Monoclinic Gd2Y6Rh5B12 from first principles

The starting structure is that of Y8Rh5C12 (C2/m), with the Y on one of its sites replaced by Gd, and C replaced by B.

Method
VASP relaxed the atoms and the lattice in PBE+U, with PBE PAW potentials (B, Y_sv, Rh_pv, Gd), a 520 eV cutoff, Gaussian smearing of 0.1 eV, U = 6 eV on Gd f and 7×4×7 k-points along the computed cell's own vectors. The spins are collinear and spin–orbit coupling is left out, so no moment has an orbital part. An atom's moment is the part within a sphere round it, so the atoms' moments needn't add up to the cell's. In a test, a search of spin orders like the one below ended with antiparallel spins for three in four known antiferromagnets, and with parallel ones for seven in eight ferromagnets.

Computing times, on virtual CPUs of a shared Intel Xeon server
Method | k-points | Work | Runs | Total CPU time
PBE+U (VASP) | 7×4×7 | 1 cell of 25 atoms, relaxed | 4 | 20 h
A total includes any relaxation, mostly from another method's geometry, and further runs for band edges, spin states, other properties or references, whose cells and meshes can differ.

A machine-learned potential finds that the relaxed structure, once disturbed, distorts and gains about 38 meV per atom or more. The atoms moved far, or the cell changed much in shape, as it relaxed. So its bonds may not be those of the starting structure. The PBE+U formation energy is against the pure elements, each relaxed by the same method, and has no fitted corrections. In a test on known compounds, such values lay typically 0.05 eV per atom from measured enthalpies, and over 0.18 in one case of ten. It doesn't show whether the crystal is stable against other compounds.

Structure
The crystal is monoclinic (C2/m). Its 25-atom cell in fractional coordinates:
a, b, c = 3.637, 7.352, 14.309 Å; α, β, γ = 105.47°, 97.3°, 90°
B 0.9938 0.2932 0.9876
B 0.0062 0.7068 0.0124
B 0.969 0.475 0.9379
B 0.031 0.525 0.0621
B 0.8298 0.5764 0.6596
B 0.1702 0.4236 0.3404
B 0.7665 0.5162 0.5329
B 0.2335 0.4838 0.4671
B 0.8362 0.0928 0.6724
B 0.1638 0.9072 0.3276
B 0.771 0.0227 0.542
B 0.229 0.9773 0.458
Y 0.6962 0.188 0.3924
Y 0.3038 0.812 0.6076
Y 0.6966 0.6995 0.3931
Y 0.3034 0.3005 0.6069
Y 0.5593 0.284 0.1185
Y 0.4407 0.716 0.8815
Rh 0 0 0
Rh 0.8854 0.4384 0.7708
Rh 0.1146 0.5616 0.2292
Rh 0.8812 0.8412 0.7623
Rh 0.1188 0.1588 0.2377
Gd 0.5816 0.8232 0.1632
Gd 0.4184 0.1768 0.8368

Spin moments in μB, in the same order of atoms:
PBE+U: 0.01 0.01 −0.01 −0.01 0.00 0.00 0.00 0.00 −0.01 −0.01 0.00 0.00 0.00 0.00 0.00 0.00 0.02 0.02 −0.02 −0.02 −0.02 −0.02 −0.02 6.91 6.91

Results
Net spin moment of the 25-atom cell: PBE+U gives 14.45 μB
Formation energy: PBE+U gives −0.453 eV/atom
Volume: PBE+U gives 14.62 Å³ per atom

In PBE+U the state given has parallel spins, and no gap or one of under 0.1 eV. Its spins started with sizes of 7 μB on Gd. The crystal was first relaxed from a start with parallel spins, and one other pattern of signs was then tried at that geometry. The first state is the one given. The other had antiparallel spins that cancel, and lay 4 meV per atom of Gd above it. So small a difference leaves the true order open. The relaxation kept the symmetry of the atoms and their starting spins. Any distortions of under 0.02 Å were then averaged out.